Relaxed structures: Pb3CdSnS5

A uniaxial stress strained Pb3CdSnS5 along [0001]. Positive strain is tensile. The atoms and the rest of the lattice relaxed, so that the only stress is the imposed one.

Pb3CdSnS5 (R3m), relaxed in r2SCAN+rVV10:
{"group": "R3m", "cell": {"a": 4.104, "c": 50.344}, "sites": [["Cd", "3a", 0, 0, 0.6003], ["Pb", "3a", 0, 0, 0.2032], ["Pb", "3a", 0, 0, 0.8001], ["Pb", "3a", 0, 0, 0.9975], ["S", "3a", 0, 0, 0.0983], ["S", "3a", 0, 0, 0.2956], ["S", "3a", 0, 0, 0.5017], ["S", "3a", 0, 0, 0.6994], ["S", "3a", 0, 0, 0.9052], ["Sn", "3a", 0, 0, 0.3987]]}

Pb3CdSnS5 (R3m), -1% uniaxial strain along [0001], relaxed in HSE06:
{"group": "R3m", "cell": {"a": 4.137, "c": 50.022}, "sites": [["Cd", "3a", 0, 0, 0.6003], ["Pb", "3a", 0, 0, 0.2031], ["Pb", "3a", 0, 0, 0.8001], ["Pb", "3a", 0, 0, 0.9975], ["S", "3a", 0, 0, 0.0984], ["S", "3a", 0, 0, 0.2958], ["S", "3a", 0, 0, 0.5016], ["S", "3a", 0, 0, 0.6994], ["S", "3a", 0, 0, 0.9051], ["Sn", "3a", 0, 0, 0.3987]]}

Pb3CdSnS5 (R3m), -1% uniaxial strain along [0001], relaxed in PBEsol:
{"group": "R3m", "cell": {"a": 4.096, "c": 49.425}, "sites": [["Cd", "3a", 0, 0, 0.3997], ["Pb", "3a", 0, 0, 0.0026], ["Pb", "3a", 0, 0, 0.1999], ["Pb", "3a", 0, 0, 0.7967], ["S", "3a", 0, 0, 0.0946], ["S", "3a", 0, 0, 0.3007], ["S", "3a", 0, 0, 0.4983], ["S", "3a", 0, 0, 0.7045], ["S", "3a", 0, 0, 0.9018], ["Sn", "3a", 0, 0, 0.6013]]}

Pb3CdSnS5 (R3m), -1% uniaxial strain along [0001], relaxed in r2SCAN:
{"group": "R3m", "cell": {"a": 4.14, "c": 50.104}, "sites": [["Cd", "3a", 0, 0, 0.3997], ["Pb", "3a", 0, 0, 0.0025], ["Pb", "3a", 0, 0, 0.1999], ["Pb", "3a", 0, 0, 0.7968], ["S", "3a", 0, 0, 0.0948], ["S", "3a", 0, 0, 0.3006], ["S", "3a", 0, 0, 0.4983], ["S", "3a", 0, 0, 0.7043], ["S", "3a", 0, 0, 0.9017], ["Sn", "3a", 0, 0, 0.6013]]}

Pb3CdSnS5 (R3m), -1% uniaxial strain along [0001], relaxed in r2SCAN+rVV10:
{"group": "R3m", "cell": {"a": 4.118, "c": 49.85}, "sites": [["Cd", "3a", 0, 0, 0.6003], ["Pb", "3a", 0, 0, 0.2032], ["Pb", "3a", 0, 0, 0.8001], ["Pb", "3a", 0, 0, 0.9975], ["S", "3a", 0, 0, 0.0983], ["S", "3a", 0, 0, 0.2956], ["S", "3a", 0, 0, 0.5017], ["S", "3a", 0, 0, 0.6994], ["S", "3a", 0, 0, 0.9052], ["Sn", "3a", 0, 0, 0.3987]]}

Pb3CdSnS5 (R3m), -0.5% uniaxial strain along [0001], relaxed in HSE06:
{"group": "R3m", "cell": {"a": 4.131, "c": 50.274}, "sites": [["Cd", "3a", 0, 0, 0.6003], ["Pb", "3a", 0, 0, 0.2031], ["Pb", "3a", 0, 0, 0.8001], ["Pb", "3a", 0, 0, 0.9975], ["S", "3a", 0, 0, 0.0984], ["S", "3a", 0, 0, 0.2958], ["S", "3a", 0, 0, 0.5017], ["S", "3a", 0, 0, 0.6994], ["S", "3a", 0, 0, 0.9051], ["Sn", "3a", 0, 0, 0.3987]]}

Pb3CdSnS5 (R3m), -0.5% uniaxial strain along [0001], relaxed in PBEsol:
{"group": "R3m", "cell": {"a": 4.089, "c": 49.675}, "sites": [["Cd", "3a", 0, 0, 0.6003], ["Pb", "3a", 0, 0, 0.2032], ["Pb", "3a", 0, 0, 0.8001], ["Pb", "3a", 0, 0, 0.9974], ["S", "3a", 0, 0, 0.0983], ["S", "3a", 0, 0, 0.2955], ["S", "3a", 0, 0, 0.5017], ["S", "3a", 0, 0, 0.6994], ["S", "3a", 0, 0, 0.9054], ["Sn", "3a", 0, 0, 0.3987]]}

Pb3CdSnS5 (R3m), -0.5% uniaxial strain along [0001], relaxed in r2SCAN:
{"group": "R3m", "cell": {"a": 4.133, "c": 50.357}, "sites": [["Cd", "3a", 0, 0, 0.3997], ["Pb", "3a", 0, 0, 0.0025], ["Pb", "3a", 0, 0, 0.1999], ["Pb", "3a", 0, 0, 0.7969], ["S", "3a", 0, 0, 0.0948], ["S", "3a", 0, 0, 0.3006], ["S", "3a", 0, 0, 0.4983], ["S", "3a", 0, 0, 0.7043], ["S", "3a", 0, 0, 0.9017], ["Sn", "3a", 0, 0, 0.6013]]}

Pb3CdSnS5 (R3m), -0.5% uniaxial strain along [0001], relaxed in r2SCAN+rVV10:
{"group": "R3m", "cell": {"a": 4.111, "c": 50.102}, "sites": [["Cd", "3a", 0, 0, 0.3997], ["Pb", "3a", 0, 0, 0.0025], ["Pb", "3a", 0, 0, 0.1999], ["Pb", "3a", 0, 0, 0.7968], ["S", "3a", 0, 0, 0.0948], ["S", "3a", 0, 0, 0.3006], ["S", "3a", 0, 0, 0.4983], ["S", "3a", 0, 0, 0.7044], ["S", "3a", 0, 0, 0.9017], ["Sn", "3a", 0, 0, 0.6013]]}

Pb3CdSnS5 (R3m), +0.5% uniaxial strain along [0001], relaxed in HSE06:
{"group": "R3m", "cell": {"a": 4.117, "c": 50.78}, "sites": [["Cd", "3a", 0, 0, 0.3998], ["Pb", "3a", 0, 0, 0.0026], ["Pb", "3a", 0, 0, 0.1999], ["Pb", "3a", 0, 0, 0.7969], ["S", "3a", 0, 0, 0.0949], ["S", "3a", 0, 0, 0.3006], ["S", "3a", 0, 0, 0.4983], ["S", "3a", 0, 0, 0.7042], ["S", "3a", 0, 0, 0.9015], ["Sn", "3a", 0, 0, 0.6013]]}

Pb3CdSnS5 (R3m), +0.5% uniaxial strain along [0001], relaxed in PBEsol:
{"group": "R3m", "cell": {"a": 4.075, "c": 50.174}, "sites": [["Cd", "3a", 0, 0, 0.6003], ["Pb", "3a", 0, 0, 0.2032], ["Pb", "3a", 0, 0, 0.8001], ["Pb", "3a", 0, 0, 0.9975], ["S", "3a", 0, 0, 0.0983], ["S", "3a", 0, 0, 0.2955], ["S", "3a", 0, 0, 0.5017], ["S", "3a", 0, 0, 0.6994], ["S", "3a", 0, 0, 0.9054], ["Sn", "3a", 0, 0, 0.3987]]}

Pb3CdSnS5 (R3m), +0.5% uniaxial strain along [0001], relaxed in r2SCAN:
{"group": "R3m", "cell": {"a": 4.119, "c": 50.863}, "sites": [["Cd", "3a", 0, 0, 0.6003], ["Pb", "3a", 0, 0, 0.2031], ["Pb", "3a", 0, 0, 0.8], ["Pb", "3a", 0, 0, 0.9975], ["S", "3a", 0, 0, 0.0984], ["S", "3a", 0, 0, 0.2957], ["S", "3a", 0, 0, 0.5017], ["S", "3a", 0, 0, 0.6994], ["S", "3a", 0, 0, 0.9052], ["Sn", "3a", 0, 0, 0.3987]]}

Pb3CdSnS5 (R3m), +0.5% uniaxial strain along [0001], relaxed in r2SCAN+rVV10:
{"group": "R3m", "cell": {"a": 4.097, "c": 50.605}, "sites": [["Cd", "3a", 0, 0, 0.6003], ["Pb", "3a", 0, 0, 0.2032], ["Pb", "3a", 0, 0, 0.8001], ["Pb", "3a", 0, 0, 0.9975], ["S", "3a", 0, 0, 0.0983], ["S", "3a", 0, 0, 0.2956], ["S", "3a", 0, 0, 0.5017], ["S", "3a", 0, 0, 0.6994], ["S", "3a", 0, 0, 0.9052], ["Sn", "3a", 0, 0, 0.3987]]}

Pb3CdSnS5 (R3m), +1% uniaxial strain along [0001], relaxed in HSE06:
{"group": "R3m", "cell": {"a": 4.11, "c": 51.032}, "sites": [["Cd", "3a", 0, 0, 0.3999], ["Pb", "3a", 0, 0, 0.0026], ["Pb", "3a", 0, 0, 0.2], ["Pb", "3a", 0, 0, 0.797], ["S", "3a", 0, 0, 0.0949], ["S", "3a", 0, 0, 0.3005], ["S", "3a", 0, 0, 0.4983], ["S", "3a", 0, 0, 0.7041], ["S", "3a", 0, 0, 0.9015], ["Sn", "3a", 0, 0, 0.6013]]}

Pb3CdSnS5 (R3m), +1% uniaxial strain along [0001], relaxed in PBEsol:
{"group": "R3m", "cell": {"a": 4.068, "c": 50.424}, "sites": [["Cd", "3a", 0, 0, 0.3997], ["Pb", "3a", 0, 0, 0.0025], ["Pb", "3a", 0, 0, 0.1999], ["Pb", "3a", 0, 0, 0.7968], ["S", "3a", 0, 0, 0.0946], ["S", "3a", 0, 0, 0.3006], ["S", "3a", 0, 0, 0.4983], ["S", "3a", 0, 0, 0.7045], ["S", "3a", 0, 0, 0.9017], ["Sn", "3a", 0, 0, 0.6013]]}

Pb3CdSnS5 (R3m), +1% uniaxial strain along [0001], relaxed in r2SCAN:
{"group": "R3m", "cell": {"a": 4.112, "c": 51.116}, "sites": [["Cd", "3a", 0, 0, 0.3998], ["Pb", "3a", 0, 0, 0.0025], ["Pb", "3a", 0, 0, 0.2], ["Pb", "3a", 0, 0, 0.7969], ["S", "3a", 0, 0, 0.0948], ["S", "3a", 0, 0, 0.3006], ["S", "3a", 0, 0, 0.4983], ["S", "3a", 0, 0, 0.7043], ["S", "3a", 0, 0, 0.9016], ["Sn", "3a", 0, 0, 0.6013]]}

Pb3CdSnS5 (R3m), +1% uniaxial strain along [0001], relaxed in r2SCAN+rVV10:
{"group": "R3m", "cell": {"a": 4.09, "c": 50.857}, "sites": [["Cd", "3a", 0, 0, 0.3997], ["Pb", "3a", 0, 0, 0.0025], ["Pb", "3a", 0, 0, 0.1999], ["Pb", "3a", 0, 0, 0.7969], ["S", "3a", 0, 0, 0.0948], ["S", "3a", 0, 0, 0.3006], ["S", "3a", 0, 0, 0.4983], ["S", "3a", 0, 0, 0.7043], ["S", "3a", 0, 0, 0.9017], ["Sn", "3a", 0, 0, 0.6013]]}

Pb3CdSnS5 (R3m), +1% uniaxial strain along [0001], other dimensions held, relaxed in HSE06:
{"group": "R3m", "cell": {"a": 4.124, "c": 51.032}, "sites": [["Cd", "3a", 0, 0, 0.3999], ["Pb", "3a", 0, 0, 0.0026], ["Pb", "3a", 0, 0, 0.2], ["Pb", "3a", 0, 0, 0.797], ["S", "3a", 0, 0, 0.0948], ["S", "3a", 0, 0, 0.3005], ["S", "3a", 0, 0, 0.4982], ["S", "3a", 0, 0, 0.7041], ["S", "3a", 0, 0, 0.9014], ["Sn", "3a", 0, 0, 0.6014]]}

Pb3CdSnS5 (R3m), +1% uniaxial strain along [0001], other dimensions held, relaxed in PBEsol:
{"group": "R3m", "cell": {"a": 4.082, "c": 50.424}, "sites": [["Cd", "3a", 0, 0, 0.3997], ["Pb", "3a", 0, 0, 0.0026], ["Pb", "3a", 0, 0, 0.1999], ["Pb", "3a", 0, 0, 0.7968], ["S", "3a", 0, 0, 0.0946], ["S", "3a", 0, 0, 0.3006], ["S", "3a", 0, 0, 0.4983], ["S", "3a", 0, 0, 0.7045], ["S", "3a", 0, 0, 0.9017], ["Sn", "3a", 0, 0, 0.6013]]}

Pb3CdSnS5 (R3m), +1% uniaxial strain along [0001], other dimensions held, relaxed in r2SCAN:
{"group": "R3m", "cell": {"a": 4.125, "c": 51.116}, "sites": [["Cd", "3a", 0, 0, 0.3998], ["Pb", "3a", 0, 0, 0.0025], ["Pb", "3a", 0, 0, 0.2], ["Pb", "3a", 0, 0, 0.7969], ["S", "3a", 0, 0, 0.0948], ["S", "3a", 0, 0, 0.3006], ["S", "3a", 0, 0, 0.4983], ["S", "3a", 0, 0, 0.7043], ["S", "3a", 0, 0, 0.9016], ["Sn", "3a", 0, 0, 0.6013]]}

Pb3CdSnS5 (R3m), +1% uniaxial strain along [0001], other dimensions held, relaxed in r2SCAN+rVV10:
{"group": "R3m", "cell": {"a": 4.104, "c": 50.857}, "sites": [["Cd", "3a", 0, 0, 0.6003], ["Pb", "3a", 0, 0, 0.2031], ["Pb", "3a", 0, 0, 0.8001], ["Pb", "3a", 0, 0, 0.9975], ["S", "3a", 0, 0, 0.0984], ["S", "3a", 0, 0, 0.2957], ["S", "3a", 0, 0, 0.5017], ["S", "3a", 0, 0, 0.6994], ["S", "3a", 0, 0, 0.9053], ["Sn", "3a", 0, 0, 0.3987]]}
